Relaxed structures: LiCa3MgB3N6

Biaxial strain was applied to LiCa3MgB3N6 in the (0001) plane. Positive strain is tensile. Indices refer to the conventional cell of the ordered crystal (R-3m). On the cubic axes of the simpler crystal in which Mg and Ca aren't told apart, (0001) is of the type {111}. The atoms and the rest of the lattice relaxed, so that the only stress is the imposed one.

LiCa3MgB3N6 (R-3m), relaxed in BLYP (SIESTA):
{"group": "R-3m", "cell": {"a": 10.203, "c": 5.917}, "sites": [["B", "9e", 0, 0.5, 0], ["Ca", "9d", 0, 0.5, 0.5], ["Li", "3a", 0, 0, 0], ["Mg", "3b", 0, 0, 0.5], ["N", "18h", 0.0992, 0.1985, 0.2243]]}

LiCa3MgB3N6 (R-3m), +1.2% biaxial strain in the (0001) plane, relaxed in r2SCAN (our DFT code):
{"group": "R-3m", "cell": {"a": 10.14, "c": 5.748}, "sites": [["B", "9e", 0, 0.5, 0], ["Ca", "9d", 0, 0.5, 0.5], ["Li", "3a", 0, 0, 0], ["Mg", "3b", 0, 0, 0.5], ["N", "18h", 0.0993, 0.1986, 0.2272]]}

LiCa3MgB3N6 (R-3m), +1.2% biaxial strain in the (0001) plane, relaxed in PBEsol (our DFT code):
{"group": "R-3m", "cell": {"a": 10.085, "c": 5.718}, "sites": [["B", "9e", 0, 0.5, 0], ["Ca", "9d", 0, 0.5, 0.5], ["Li", "3a", 0, 0, 0], ["Mg", "3b", 0, 0, 0.5], ["N", "18h", 0.0988, 0.1977, 0.225]]}

LiCa3MgB3N6 (R-3m), +1.2% biaxial strain in the (0001) plane, relaxed in BLYP (SIESTA):
{"group": "R-3m", "cell": {"a": 10.325, "c": 5.873}, "sites": [["B", "9e", 0, 0.5, 0], ["Ca", "9d", 0, 0.5, 0.5], ["Li", "3a", 0, 0, 0], ["Mg", "3b", 0, 0, 0.5], ["N", "18h", 0.0995, 0.1989, 0.2259]]}

LiCa3MgB3N6 (R-3m), +2.4% biaxial strain in the (0001) plane, relaxed in r2SCAN (our DFT code):
{"group": "R-3m", "cell": {"a": 10.26, "c": 5.71}, "sites": [["B", "9e", 0, 0.5, 0], ["Ca", "9d", 0, 0.5, 0.5], ["Li", "3a", 0, 0, 0], ["Mg", "3b", 0, 0, 0.5], ["N", "18h", 0.0996, 0.1992, 0.2288]]}

LiCa3MgB3N6 (R-3m), +2.4% biaxial strain in the (0001) plane, relaxed in PBEsol (our DFT code):
{"group": "R-3m", "cell": {"a": 10.204, "c": 5.678}, "sites": [["B", "9e", 0, 0.5, 0], ["Ca", "9d", 0, 0.5, 0.5], ["Li", "3a", 0, 0, 0], ["Mg", "3b", 0, 0, 0.5], ["N", "18h", 0.0991, 0.1981, 0.2267]]}

LiCa3MgB3N6 (R-3m), +2.4% biaxial strain in the (0001) plane, relaxed in BLYP (SIESTA):
{"group": "R-3m", "cell": {"a": 10.448, "c": 5.833}, "sites": [["B", "9e", 0, 0.5, 0], ["Ca", "9d", 0, 0.5, 0.5], ["Li", "3a", 0, 0, 0], ["Mg", "3b", 0, 0, 0.5], ["N", "18h", 0.0997, 0.1994, 0.2275]]}

LiCa3MgB3N6 (R-3m), +3.6% biaxial strain in the (0001) plane, relaxed in r2SCAN (our DFT code):
{"group": "R-3m", "cell": {"a": 10.38, "c": 5.674}, "sites": [["B", "9e", 0, 0.5, 0], ["Ca", "9d", 0, 0.5, 0.5], ["Li", "3a", 0, 0, 0], ["Mg", "3b", 0, 0, 0.5], ["N", "18h", 0.0999, 0.1997, 0.2303]]}

LiCa3MgB3N6 (R-3m), +3.6% biaxial strain in the (0001) plane, relaxed in PBEsol (our DFT code):
{"group": "R-3m", "cell": {"a": 10.324, "c": 5.64}, "sites": [["B", "9e", 0, 0.5, 0], ["Ca", "9d", 0, 0.5, 0.5], ["Li", "3a", 0, 0, 0], ["Mg", "3b", 0, 0, 0.5], ["N", "18h", 0.0993, 0.1987, 0.2283]]}

LiCa3MgB3N6 (R-3m), +3.6% biaxial strain in the (0001) plane, relaxed in BLYP (SIESTA):
{"group": "R-3m", "cell": {"a": 10.57, "c": 5.796}, "sites": [["B", "9e", 0, 0.5, 0], ["Ca", "9d", 0, 0.5, 0.5], ["Li", "3a", 0, 0, 0], ["Mg", "3b", 0, 0, 0.5], ["N", "18h", 0.1, 0.2, 0.2289]]}

LiCa3MgB3N6 (R-3m), +3.6% biaxial strain in the (0001) plane, other dimensions held, relaxed in r2SCAN (our DFT code):
{"group": "R-3m", "cell": {"a": 10.38, "c": 5.79}, "sites": [["B", "9e", 0, 0.5, 0], ["Ca", "9d", 0, 0.5, 0.5], ["Li", "3a", 0, 0, 0], ["Mg", "3b", 0, 0, 0.5], ["N", "18h", 0.1003, 0.2006, 0.2289]]}

LiCa3MgB3N6 (R-3m), +3.6% biaxial strain in the (0001) plane, other dimensions held, relaxed in PBEsol (our DFT code):
{"group": "R-3m", "cell": {"a": 10.324, "c": 5.762}, "sites": [["B", "9e", 0, 0.5, 0], ["Ca", "9d", 0, 0.5, 0.5], ["Li", "3a", 0, 0, 0], ["Mg", "3b", 0, 0, 0.5], ["N", "18h", 0.0998, 0.1996, 0.2268]]}

LiCa3MgB3N6 (R-3m), +3.6% biaxial strain in the (0001) plane, other dimensions held, relaxed in BLYP (SIESTA):
{"group": "R-3m", "cell": {"a": 10.57, "c": 5.918}, "sites": [["B", "9e", 0, 0.5, 0], ["Ca", "9d", 0, 0.5, 0.5], ["Li", "3a", 0, 0, 0], ["Mg", "3b", 0, 0, 0.5], ["N", "18h", 0.1004, 0.2008, 0.2275]]}
